Crystal record: PdSbSe (Pmn21)

This crystal was modelled from PtSbSe (Pmn21) by replacing Pt by Pd.

The geometry is from r2SCAN (our DFT code, 500 eV cutoff) under symmetry constraints. Values from PBEsol (our DFT code) follow a separate relaxation.

Computing times, on virtual CPUs of a shared Intel Xeon server
Method | k-points | One run
r2SCAN (our DFT code) | 10×8×7 | 4.6 min on 1 CPU
PBEsol (our DFT code) | 10×8×7 | 4.2 min on 1 CPU
LAK (VASP) | 10×8×7 | not given
HSE06 (VASP) | 6×4×4 | not given
One run is the wall time to compute the 6-atom cell from scratch, at fixed geometry with those k-points, plus any analysis of its bands, orbitals and charges, which differs between methods.

The plasma energy is the unscreened one, from the bands' slopes on the Fermi surface, which was sampled on a fine grid of its own, and not on the k-mesh. It is not the plasmon's energy, which is shifted by transitions between bands. Among metals that have been measured, Drude fits to optical data mostly come within 10% of such values for simple and noble metals. They are up to about 40% lower for transition metals and their compounds, and lower still for strongly correlated ones. The mean over directions is a root mean square. The resistivity is only the part that phonons cause in a perfect, ordered crystal, by the Boltzmann equation with harmonic phonons and no thermal expansion. In tests, half of 74 compounds measured 1.1 to 2 times r2SCAN's value, or 1.2 to 2.1 times PBEsol's, in part from their defects. A quarter measured more, carbides often several times as much, and a few about a third less than was computed. The mean over directions is the inverse of the mean conductivity, and is near a polycrystal's value.

The crystal is orthorhombic (Pmn21). Its primitive cell in extended XYZ format, in Å:
6
Lattice="4.0452 0 0 0 5.2447 0 0 0 6.3642" pbc="T T T"
Se 0 2.353 3.982
Se 2.023 2.892 0.8
Sb 0 0.216 2.406
Sb 2.023 5.028 5.588
Pd 0 1.32 0.005
Pd 2.023 3.924 3.187

At 0 K, r2SCAN finds no imaginary vibration in a supercell of 72 atoms.

Property | Method and value
Formation energy (eV/atom) | r2SCAN gives −0.425, PBEsol gives −0.416
Volume per atom (Å³) | r2SCAN gives 22.50, PBEsol gives 21.82
Resistivity from phonons at 300 K (mean over directions), in μΩ cm | r2SCAN gives 29.6, PBEsol gives 28.9
Drude plasma energy (mean over directions), in eV | r2SCAN gives 4.15, PBEsol gives 4.30

It has no band gap in r2SCAN, and the states at the Fermi level are mainly Pd d and Se p.

A sample of this composition has been made, with a cell that fits P213 (Paar et al., 2005).